Relaxed structures: AuCu2Zn

Films of AuCu2Zn with (100) faces were cut to different thicknesses. Each has the bulk's composition, and bare surfaces. Indices refer to the conventional cell of the ordered crystal (I4/mmm). On the tetragonal axes of the simpler crystal in which Zn and Au aren't told apart, (100) is of the type {110}. The in-plane lattice was held at the bulk's, and all atoms relaxed.

AuCu2Zn (I4/mmm), relaxed in PBEsol:
{"group": "I4/mmm", "cell": {"a": 3.768, "c": 7.511}, "sites": [["Au", "2a", 0, 0, 0], ["Cu", "4d", 0, 0.5, 0.25], ["Zn", "2b", 0, 0, 0.5]]}

AuCu2Zn (I4/mmm), relaxed in r2SCAN+SOC:
{"group": "I4/mmm", "cell": {"a": 3.784, "c": 7.543}, "sites": [["Au", "2a", 0, 0, 0], ["Cu", "4d", 0, 0.5, 0.25], ["Zn", "2b", 0, 0, 0.5]]}

The (100) surface of AuCu2Zn (I4/mmm), 3.8 Å film, relaxed in r2SCAN:
8
Lattice="7.5591 0 0 0 3.7875 0 0 0 14.8833" pbc="T T F"
Au 3.78 1.894 6.427
Zn 0 1.894 6.545
Cu 1.881 0 6.627
Cu 5.679 0 6.627
Zn 3.78 0 8.339
Cu 1.899 1.894 8.256
Cu 5.66 1.894 8.256
Au 0 0 8.456

The (100) surface of AuCu2Zn (I4/mmm), 3.8 Å film, relaxed in PBEsol:
8
Lattice="7.5113 0 0 0 3.7685 0 0 0 14.8833" pbc="T T F"
Au 3.756 1.884 6.437
Zn 0 1.884 6.54
Cu 1.873 0 6.625
Cu 5.638 0 6.625
Zn 3.756 0 8.343
Cu 1.882 1.884 8.258
Cu 5.629 1.884 8.258
Au 0 0 8.446

The (100) surface of AuCu2Zn (I4/mmm), 3.8 Å film, relaxed in r2SCAN+SOC:
8
Lattice="7.5434 0 0 0 3.7841 0 0 0 14.8833" pbc="T T F"
Zn 0 1.892 6.538
Au 3.772 1.892 6.45
Cu 1.887 0 6.62
Cu 5.657 0 6.62
Zn 3.772 0 8.345
Cu 1.885 1.892 8.263
Cu 5.658 1.892 8.263
Au 0 0 8.433

The (100) surface of AuCu2Zn (I4/mmm), 5.6 Å film, relaxed in r2SCAN:
12
Lattice="7.5591 0 0 0 3.7875 0 0 0 16.7666" pbc="T T F"
Zn 0 1.894 6.525
Au 3.78 1.894 6.493
Cu 1.915 0 6.634
Cu 5.644 0 6.634
Au 0 0 8.383
Zn 3.78 0 8.383
Cu 1.899 1.894 8.383
Cu 5.66 1.894 8.383
Cu 1.915 0 10.132
Cu 5.644 0 10.132
Zn 0 1.894 10.242
Au 3.78 1.894 10.274

The (100) surface of AuCu2Zn (I4/mmm), 5.6 Å film, relaxed in PBEsol:
12
Lattice="7.5113 0 0 0 3.7685 0 0 0 16.7666" pbc="T T F"
Zn 0 1.884 6.526
Au 3.756 1.884 6.5
Cu 1.902 0 6.635
Cu 5.609 0 6.635
Au 0 0 8.383
Zn 3.756 0 8.383
Cu 1.885 1.884 8.383
Cu 5.626 1.884 8.383
Cu 1.902 0 10.131
Cu 5.609 0 10.131
Zn 0 1.884 10.241
Au 3.756 1.884 10.266

The (100) surface of AuCu2Zn (I4/mmm), 5.6 Å film, relaxed in r2SCAN+SOC:
12
Lattice="7.5434 0 0 0 3.7841 0 0 0 16.7666" pbc="T T F"
Zn 0 1.892 6.529
Au 3.772 1.892 6.502
Cu 1.912 0 6.63
Cu 5.631 0 6.63
Au 0 0 8.383
Zn 3.772 0 8.383
Cu 1.894 1.892 8.383
Cu 5.65 1.892 8.383
Cu 1.912 0 10.137
Cu 5.631 0 10.137
Zn 0 1.892 10.238
Au 3.772 1.892 10.265

The (100) surface of AuCu2Zn (I4/mmm), 7.5 Å film, relaxed in r2SCAN:
16
Lattice="7.5591 0 0 0 3.7875 0 0 0 18.6498" pbc="T T F"
Zn 0 1.894 6.532
Au 3.78 1.894 6.478
Cu 1.913 0 6.609
Cu 5.646 0 6.609
Au 0 0 8.371
Zn 3.78 0 8.371
Cu 1.902 1.894 8.394
Cu 5.657 1.894 8.394
Cu 1.878 0 10.256
Cu 5.681 0 10.256
Zn 0 1.894 10.279
Au 3.78 1.894 10.279
Cu 1.867 1.894 12.041
Cu 5.693 1.894 12.041
Zn 3.78 0 12.118
Au 0 0 12.172

The (100) surface of AuCu2Zn (I4/mmm), 7.5 Å film, relaxed in PBEsol:
16
Lattice="7.5113 0 0 0 3.7685 0 0 0 18.6498" pbc="T T F"
Zn 0 1.884 6.538
Au 3.756 1.884 6.492
Cu 1.9 0 6.617
Cu 5.611 0 6.617
Au 0 0 8.379
Zn 3.756 0 8.375
Cu 1.887 1.884 8.397
Cu 5.624 1.884 8.397
Cu 1.868 0 10.253
Cu 5.643 0 10.253
Zn 0 1.884 10.275
Au 3.756 1.884 10.271
Cu 1.855 1.884 12.032
Cu 5.656 1.884 12.032
Zn 3.756 0 12.112
Au 0 0 12.158

The (100) surface of AuCu2Zn (I4/mmm), 7.5 Å film, relaxed in r2SCAN+SOC:
16
Lattice="7.5434 0 0 0 3.7841 0 0 0 18.6498" pbc="T T F"
Zn 0 1.892 6.533
Au 3.772 1.892 6.49
Cu 1.915 0 6.607
Cu 5.629 0 6.607
Au 0 0 8.365
Zn 3.772 0 8.378
Cu 1.898 1.892 8.397
Cu 5.646 1.892 8.397
Cu 1.874 0 10.253
Cu 5.669 0 10.253
Zn 0 1.892 10.272
Au 3.772 1.892 10.285
Cu 1.857 1.892 12.043
Cu 5.687 1.892 12.043
Zn 3.772 0 12.117
Au 0 0 12.159
